Pb2UP2O10 (C2/m)

Pb2UP2O10 was modelled from Ba2UP2O10 (C2/m) by replacing Ba by Pb.

Structure relaxed by r2SCAN in our DFT code. Relaxed separately: the hybrid HSE06 (our DFT code) and PBEsol (our DFT code).

Computing times, on virtual CPUs of a shared AMD EPYC server
Method | k-points | One run
r2SCAN (our DFT code) | 5×5×4 | 79 s on 1 CPU
r2SCAN (VASP) | 5×5×4 | not given
PBEsol (our DFT code) | 5×5×4 | 30 s on 1 CPU
revTPSS (VASP) | 5×5×4 | not given
HSE06 (our DFT code) | 5×5×4 | 7 min on 6 CPUs
HISS (our DFT code) | 3×3×3 | 2.6 min on 6 CPUs
One run is the wall time to compute the 15-atom cell from scratch, at fixed geometry with those k-points, plus any analysis of its bands, orbitals and charges, which differs between methods. Semilocal runs correct the energies, forces and stresses of HISS (our DFT code) for a coarse k-mesh, and a single run's time leaves them out.

The cell's proportions changed by 29% as it relaxed. A machine-learned potential finds that this structure, once disturbed, distorts and gains at least 23 meV per atom. Spin-orbit coupling is left out of the properties listed below, though the crystal holds Pb. The formation energy's elemental references include orthorhombic P. Spin-orbit coupling is left out of the properties listed below, though it is strong in a 5f shell. Spin-orbit coupling splits 5f bands by about 1 eV, so the gaps, masses and densities of states of a method without it are rough.

{"space_group": "C2/m (No. 12)", "abc_angstrom": [11.84, 5.387, 7.827], "angles": [90, 104.9, 90], "sites": [["O", "4i", 0.5684, 0, 0.3202], ["O", "8j", 0.3595, 0.2704, 0.3546], ["O", "4i", 0.7332, 0, 0.0916], ["O", "4i", 0.0519, 0, 0.8631], ["P", "4i", 0.1502, 0, 0.7663], ["Pb", "4i", 0.1631, 0, 0.164], ["U", "2d", 0, 0.5, 0.5]]}

Band gap (eV): r2SCAN gives 2.62, HSE06 gives 4.64, PBEsol gives 2.36
Formation energy (eV/atom): r2SCAN gives −2.430, HSE06 gives −2.390, PBEsol gives −2.276
Volume per atom (Å³): r2SCAN gives 16.08, HSE06 gives 17.25, PBEsol gives 16.49
Long-wavelength refractive index: PBEsol gives 1.88

In r2SCAN the gap is nearly direct; the valence edge is mainly O p and U f; the conduction edge is mainly U f. LDA+U in our DFT code has no result, as its relaxation didn't settle in 14 steps.

At 0 K, PBEsol finds it unstable, with imaginary vibration at the zone centre (down to 72i cm⁻¹).